Relaxed structures: TiZnGa

The outermost plane of Ga on both faces of a (11-20) film of TiZnGa was replaced by Al, In or Pb. The film has 12 atoms in its cell. They relaxed, at the in-plane lattice that an earlier step gave it.

A (11-20) film of TiZnGa, about 8 Å thick, relaxed in PBEsol:
12
Lattice="7.2397 0 0 0 2.9353 0 0 0 19.2697" pbc="T T F"
Zn 1.307 1.468 6.275
Ga 5.921 1.468 6.38
Ti 3.631 0 6.644
Ti 0.001 0 8.446
Ga 2.402 1.468 8.58
Zn 4.837 1.468 8.628
Zn 1.217 1.468 10.642
Ga 6.022 1.468 10.69
Ti 3.621 0 10.823
Ti 0.011 0 12.626
Ga 2.301 1.468 12.889
Zn 4.927 1.468 12.995

A (11-20) film of TiZnGa, about 8 Å thick, with Al for the outermost Ga, relaxed in PBEsol:
12
Lattice="7.2397 0 0 0 2.9353 0 0 0 19.7205" pbc="T T F"
Zn 1.309 1.468 6.528
Al 5.926 1.468 6.561
Ti 3.599 0 6.875
Ti 0.009 0 8.68
Ga 2.409 1.468 8.831
Zn 4.849 1.468 8.82
Zn 1.229 1.468 10.9
Ga 6.029 1.468 10.889
Ti 3.629 0 11.04
Ti 7.219 0 12.845
Al 2.306 1.468 13.159
Zn 4.929 1.468 13.193

A (11-20) film of TiZnGa, about 8 Å thick, with In for the outermost Ga, relaxed in PBEsol:
12
Lattice="7.2397 0 0 0 2.9353 0 0 0 19.7205" pbc="T T F"
In 5.939 1.468 6.322
Zn 1.353 1.468 6.482
Ti 3.541 0 6.904
Ti 0.024 0 8.755
Ga 2.389 1.468 8.836
Zn 4.853 1.468 8.789
Zn 1.233 1.468 10.931
Ga 6.009 1.468 10.884
Ti 3.644 0 10.965
Ti 7.161 0 12.816
Zn 4.973 1.468 13.238
In 2.319 1.468 13.399

A (11-20) film of TiZnGa, about 8 Å thick, with Pb for the outermost Ga, relaxed in PBEsol:
12
Lattice="7.2397 0 0 0 2.9353 0 0 0 19.7205" pbc="T T F"
Pb 5.955 1.468 6.198
Zn 1.387 1.468 6.389
Ti 3.526 0 6.93
Ga 2.353 1.468 8.811
Zn 4.864 1.468 8.769
Ti 0.015 0 8.856
Ti 3.635 0 10.865
Ga 5.972 1.468 10.91
Zn 1.244 1.468 10.951
Ti 7.146 0 12.79
Zn 5.006 1.468 13.331
Pb 2.336 1.468 13.522
